Relaxed structures: SnGe4Si

Biaxial strain was applied to SnGe4Si in the (001) plane. Positive strain is tensile. Indices refer to the conventional cell of the ordered crystal (Imm2). On the tetragonal axes of the simpler crystal in which Si and Ge aren't told apart, (001) is of the type {001}. The atoms and the rest of the lattice relaxed, so that the only stress is the imposed one.

SnGe4Si (Imm2), -2% biaxial strain in the (001) plane, relaxed in PBEsol (GPAW):
{"group": "Imm2", "cell": {"a": 4.006, "b": 4.022, "c": 17.616}, "sites": [["Ge", "2a", 0, 0, 0.3349], ["Ge", "2a", 0, 0, 0.9964], ["Ge", "2b", 0, 0.5, 0.0763], ["Ge", "2b", 0, 0.5, 0.4156], ["Si", "2b", 0, 0.5, 0.7578], ["Sn", "2a", 0, 0, 0.6689]]}

SnGe4Si (Imm2), -1% biaxial strain in the (001) plane, relaxed in PBEsol (GPAW):
{"group": "Imm2", "cell": {"a": 4.047, "b": 4.063, "c": 17.476}, "sites": [["Ge", "2a", 0, 0, 0.3349], ["Ge", "2a", 0, 0, 0.9964], ["Ge", "2b", 0, 0.5, 0.0763], ["Ge", "2b", 0, 0.5, 0.4156], ["Si", "2b", 0, 0.5, 0.7578], ["Sn", "2a", 0, 0, 0.6689]]}

SnGe4Si (Imm2), +1% biaxial strain in the (001) plane, relaxed in PBEsol (GPAW):
{"group": "Imm2", "cell": {"a": 4.129, "b": 4.145, "c": 17.187}, "sites": [["Ge", "2a", 0, 0, 0.335], ["Ge", "2a", 0, 0, 0.9964], ["Ge", "2b", 0, 0.5, 0.0763], ["Ge", "2b", 0, 0.5, 0.4156], ["Si", "2b", 0, 0.5, 0.7577], ["Sn", "2a", 0, 0, 0.669]]}

SnGe4Si (Imm2), +2% biaxial strain in the (001) plane, relaxed in PBEsol (GPAW):
{"group": "Imm2", "cell": {"a": 4.17, "b": 4.186, "c": 17.042}, "sites": [["Ge", "2a", 0, 0, 0.335], ["Ge", "2a", 0, 0, 0.9964], ["Ge", "2b", 0, 0.5, 0.0763], ["Ge", "2b", 0, 0.5, 0.4156], ["Si", "2b", 0, 0.5, 0.7577], ["Sn", "2a", 0, 0, 0.669]]}

SnGe4Si (Imm2), +2% biaxial strain in the (001) plane, other dimensions held, relaxed in PBEsol (GPAW):
{"group": "Imm2", "cell": {"a": 4.17, "b": 4.186, "c": 17.333}, "sites": [["Ge", "2a", 0, 0, 0.3349], ["Ge", "2a", 0, 0, 0.9964], ["Ge", "2b", 0, 0.5, 0.0765], ["Ge", "2b", 0, 0.5, 0.4156], ["Si", "2b", 0, 0.5, 0.7576], ["Sn", "2a", 0, 0, 0.669]]}
